Relaxed structures: SbSI

One point defect at a time was put into SbSI: S vacancy; Sb vacancy. The perfect cell has 24 atoms. Its lattice was held, and the atoms relaxed.

A neutral S vacancy in SbSI (Pnma), 24-atom cell, relaxed in r2SCAN+D3(BJ) (VASP):
23
Lattice="0 0 8.1604 8.6409 0 0 0 10.2489 0" pbc="T T T"
Sb 5.076 4.039 0.828
S 7.294 0.442 1.084
Sb 1.009 1.224 1.066
I 0.078 6.892 1.096
I 4.417 8.41 1.111
I 4.137 1.847 3.07
I 8.585 3.352 3.12
S 5.583 5.601 3.12
S 1.316 9.766 3.122
Sb 7.624 8.965 3.154
Sb 3.325 6.54 3.495
Sb 5.355 3.801 4.97
Sb 0.997 1.282 5.147
S 7.299 0.452 5.168
I 0.13 6.897 5.164
I 4.293 8.56 5.185
S 3.034 4.665 5.257
S 5.813 5.609 7.105
I 4.199 1.771 7.175
I 0.029 3.345 7.215
S 1.328 9.776 7.221
Sb 7.643 8.956 7.266
Sb 3.444 6.073 7.558

A neutral S vacancy in SbSI (Pnma), 24-atom cell, relaxed in rev-vdW-DF2 (VASP):
23
Lattice="0 0 8.1714 8.5349 0 0 0 10.2079 0" pbc="T T T"
Sb 5.008 4.031 0.888
S 7.176 0.472 1.085
Sb 1.051 1.211 1.074
I 0.085 6.834 1.096
I 4.361 8.402 1.102
I 4.086 1.824 3.063
I 8.489 3.36 3.116
S 5.549 5.607 3.117
Sb 7.473 8.93 3.143
S 1.325 9.689 3.123
Sb 3.23 6.506 3.484
Sb 5.365 3.805 5.032
S 7.181 0.479 5.174
Sb 1.044 1.269 5.16
I 0.135 6.842 5.17
I 4.245 8.541 5.198
S 2.976 4.607 5.261
S 5.753 5.614 7.107
I 4.149 1.737 7.173
I 0.032 3.353 7.225
S 1.339 9.7 7.225
Sb 7.495 8.926 7.264
Sb 3.334 6.051 7.55

A neutral Sb vacancy in SbSI (Pnma), 24-atom cell, relaxed in r2SCAN+D3(BJ) (VASP):
23
Lattice="0 0 8.1604 8.6409 0 0 0 10.2489 0" pbc="T T T"
S 7.21 0.37 1.159
Sb 0.916 1.161 1.161
I 0.057 6.776 1.153
I 4.396 8.37 1.176
S 2.93 4.538 1.299
I 4.836 3.165 1.605
I 8.47 3.236 3.21
Sb 7.642 8.829 3.216
S 1.3 9.718 3.151
Sb 3.321 6.433 3.43
S 5.656 5.782 3.462
S 7.241 0.335 5.233
I 0.113 6.844 5.248
I 4.181 8.656 5.238
Sb 0.926 1.219 5.302
Sb 5.411 4.067 5.318
S 2.977 4.587 5.265
I 4.073 1.392 6.975
I 8.518 3.266 7.244
S 5.682 5.582 7.255
Sb 7.517 8.897 7.29
S 1.211 9.704 7.307
Sb 3.37 6.26 7.423

A neutral Sb vacancy in SbSI (Pnma), 24-atom cell, relaxed in rev-vdW-DF2 (VASP):
23
Lattice="0 0 8.1714 8.5349 0 0 0 10.2079 0" pbc="T T T"
Sb 0.957 1.16 1.134
S 7.098 0.392 1.158
I 0.067 6.718 1.154
I 4.333 8.374 1.177
S 2.872 4.487 1.32
I 4.89 3.196 1.664
I 8.351 3.244 3.206
Sb 7.493 8.806 3.203
S 1.318 9.652 3.165
Sb 3.211 6.397 3.396
S 5.597 5.793 3.467
S 7.117 0.363 5.235
I 4.17 8.621 5.249
Sb 0.969 1.197 5.291
Sb 5.376 4.022 5.335
S 2.902 4.538 5.269
I 0.106 6.784 5.262
I 4.017 1.436 7.038
I 8.409 3.27 7.263
S 5.629 5.563 7.286
Sb 7.37 8.845 7.28
S 1.221 9.626 7.302
Sb 3.278 6.228 7.399
